Relaxed structures: Ga4TeSeS2

In Ga4TeSeS2, one Te atom in 4 was replaced by Br, Sb or Bi. All runs used one cell of 32 atoms, in which the atoms and the lattice relaxed.

Ga4TeSeS2 (P3m1), relaxed in PBE+D3(BJ) (GPAW):
{"group": "P3m1", "cell": {"a": 3.781, "c": 15.745}, "sites": [["Ga", "1a", 0, 0, 0.4321], ["Ga", "1a", 0, 0, 0.5873], ["Ga", "1b", "1/3", "2/3", 0.077], ["Ga", "1b", "1/3", "2/3", 0.921], ["S", "1a", 0, 0, 0.1418], ["S", "1c", "2/3", "1/3", 0.6521], ["Se", "1a", 0, 0, 0.8465], ["Te", "1c", "2/3", "1/3", 0.3422]]}

Br substituting for Te in Ga4TeSeS2 (P3m1), 1 in 4, relaxed in PBE+D3(BJ) (GPAW):
{"group": "P3m1", "cell": {"a": 7.54, "c": 15.757}, "sites": [["Br", "1a", 0, 0, 0.639], ["Ga", "1b", "1/3", "2/3", 0.0793], ["Ga", "1b", "1/3", "2/3", 0.9229], ["Ga", "1c", "2/3", "1/3", 0.4113], ["Ga", "1c", "2/3", "1/3", 0.5678], ["Ga", "3d", 0.1685, 0.3371, 0.41], ["Ga", "3d", 0.1809, 0.3619, 0.5665], ["Ga", "3d", 0.3322, 0.1661, 0.9242], ["Ga", "3d", 0.3327, 0.1664, 0.0801], ["S", "1a", 0, 0, 0.3507], ["S", "1c", "2/3", "1/3", 0.8599], ["S", "3d", 0.1661, 0.3322, 0.8581], ["S", "3d", 0.5004, 0.0007, 0.3461], ["Se", "1c", "2/3", "1/3", 0.1545], ["Se", "3d", 0.167, 0.334, 0.1549], ["Te", "3d", 0.5025, 0.0051, 0.6649]]}

Sb substituting for Te in Ga4TeSeS2 (P3m1), 1 in 4, spin-polarized, relaxed in PBE+D3(BJ) (GPAW):
{"group": "P3m1", "cell": {"a": 7.486, "c": 15.933}, "sites": [["Ga", "1b", "1/3", "2/3", 0.0792], ["Ga", "1b", "1/3", "2/3", 0.9256], ["Ga", "1c", "2/3", "1/3", 0.4122], ["Ga", "1c", "2/3", "1/3", 0.5657], ["Ga", "3d", 0.1554, 0.3109, 0.5654], ["Ga", "3d", 0.1654, 0.3309, 0.412], ["Ga", "3d", 0.3335, 0.1668, 0.0786], ["Ga", "3d", 0.3339, 0.167, 0.9245], ["S", "1a", 0, 0, 0.3443], ["S", "1c", "2/3", "1/3", 0.8586], ["S", "3d", 0, 0.5, 0.3476], ["S", "3d", 0.1672, 0.3343, 0.8596], ["Sb", "1a", 0, 0, 0.6726], ["Se", "1c", "2/3", "1/3", 0.1536], ["Se", "3d", 0.1665, 0.3329, 0.1536], ["Te", "3d", 0.0038, 0.5019, 0.6548]]}

Bi substituting for Te in Ga4TeSeS2 (P3m1), 1 in 4, spin-polarized, relaxed in PBE+D3(BJ) (GPAW):
{"group": "P3m1", "cell": {"a": 7.499, "c": 15.968}, "sites": [["Bi", "1a", 0, 0, 0.68], ["Ga", "1b", "1/3", "2/3", 0.0797], ["Ga", "1b", "1/3", "2/3", 0.9264], ["Ga", "1c", "2/3", "1/3", 0.4118], ["Ga", "1c", "2/3", "1/3", 0.5648], ["Ga", "3d", 0.1537, 0.3075, 0.564], ["Ga", "3d", 0.1648, 0.3296, 0.4109], ["Ga", "3d", 0.3339, 0.1669, 0.0793], ["Ga", "3d", 0.3349, 0.1674, 0.9255], ["S", "1a", 0, 0, 0.3426], ["S", "1c", "2/3", "1/3", 0.8592], ["S", "3d", 0.0001, 0.5, 0.3472], ["S", "3d", 0.167, 0.334, 0.861], ["Se", "1c", "2/3", "1/3", 0.1542], ["Se", "3d", 0.1665, 0.333, 0.1537], ["Te", "3d", 0.005, 0.5025, 0.652]]}
